Crystal record: Mg6Sb2PAs (C2/m)

Mg6Sb2PAs was derived from Zn6P3As (R-3m; itself made from Zn3P2 by substitution) by replacing Zn by Cd, then replacing Cd by Mg, then replacing 66.7% of the P by Sb in an ordered pattern.

We optimised the atoms and lattice with plane-wave PBEsol in VASP, keeping the symmetry. For comparison we relaxed it with the machine-learned potential PET-OMat-S.

Computing times, on virtual CPUs of a shared server
Method | k-points | One run
PBEsol (VASP) | 5×5×5 | 2.7 min on 1 CPU
PET-OMat-S | n/a | under 1 s on 1 CPU
One run is the wall time to compute the 10-atom cell from scratch, at fixed geometry with those k-points, plus any analysis of its bands, orbitals and charges, which differs between methods.

A machine-learned potential finds that this structure, once disturbed, distorts and gains at least 23 meV per atom. The density of states is a broadened average over interpolated bands, and can be 20% or more from the value at the Fermi level itself. The formation energy's elemental references include orthorhombic P.

Property | Method and value
Formation energy (eV/atom) | PBEsol gives −0.342, PET-OMat-S gives −0.357
Volume per atom (Å³) | PBEsol gives 25.16, PET-OMat-S gives 25.89
Bulk modulus (GPa) | PET-OMat-S gives 44
Density of states within 0.4 eV of E_F (states/eV per atom) | PBEsol gives 0.17

It has no band gap in PBEsol.

At 0 K, PET-OMat-S finds it unstable, with imaginary vibration at the zone centre (down to 41i cm⁻¹).

The crystal is monoclinic (C2/m). Its primitive cell in extended XYZ format, in Å:
10
Lattice="4.4925 2.2978 3.8216 -4.4901 2.5924 3.6065 0.2563 -5.0395 3.8216" pbc="T T T"
Sb 2.246 1.149 1.911
Sb 0.128 -2.52 1.911
P -2.245 1.296 1.803
Mg 2.343 1.145 4.754
Mg 0.18 -2.602 4.754
Mg -2.084 -1.295 6.496
Mg 0.079 2.452 6.496
Mg 2.135 -1.233 6.901
Mg -1.876 1.083 4.349
As 0.129 -0.075 5.625